Computed properties of FeNiO2 (P4/mmm)

The starting structure is that of NiO (Fm-3m), with 1/2 of the Ni replaced by Fe in one ordered arrangement.

Structure relaxed by PBEsol in the program Quantum ESPRESSO. Also run on that structure: r2SCAN (VASP). Relaxed separately: the machine-learned potential MACE-MPA-0 and PBE (VASP).

Computing times, on virtual CPUs of a shared server
Method | k-points | One run
PBEsol (Quantum ESPRESSO) | 13×13×9 | 1.8 min on 6 CPUs
PBE (VASP) | 13×13×9 | not given
r2SCAN (VASP) | 13×13×9 | not given
HSE06 (VASP) | 7×7×5 | not given
MACE-MPA-0 | n/a | under 1 s on 1 CPU
One run is the wall time to compute the 4-atom cell from scratch, at fixed geometry with those k-points, plus any analysis of its bands, orbitals and charges, which differs between methods.

The density of states is a broadened average over interpolated bands, and can be 20% or more from the value at the Fermi level itself. PBEsol often misses the gap of magnetic compounds like this one. The Fermi velocity is from interpolated bands, which at times puts it 10 to 20% too low. The spins were started parallel, and another order may lie lower.

The crystal is tetragonal (P4/mmm). Its primitive cell in extended XYZ format, in Å:
4
Lattice="2.9826 0 0 0 2.9826 0 0 0 4.1562" pbc="T T T"
O 0 0 2.078
O 1.491 1.491 0
Fe 0 0 0
Ni 1.491 1.491 2.078

At 0 K, PBEsol finds it unstable, with imaginary vibration at the zone centre (down to 91i cm⁻¹), though PBE finds no imaginary vibration at the zone centre.

Formation energy (eV/atom): PBEsol gives −0.718, PBE gives −0.702
Spin moment per atom (μB): PBEsol gives 1.39, r2SCAN gives 1.50, PBE gives 1.50
Volume per atom (Å³): PBEsol gives 9.24, MACE-MPA-0 gives 10.25, PBE gives 9.77
Bulk modulus (GPa): MACE-MPA-0 gives 198
Density of states at E_F (states/eV per atom): PBEsol gives 0.89, r2SCAN gives 0.62, PBE gives 1.00
Highest phonon at Γ (cm⁻¹): PBEsol gives 426, MACE-MPA-0 gives 429, PBE gives 405
Mean Fermi velocity (10⁵ m/s): PBEsol gives 2.1, r2SCAN gives 1.5, PBE gives 1.2

It has no band gap in PBEsol, and the states at the Fermi level are mainly Fe d and Ni d.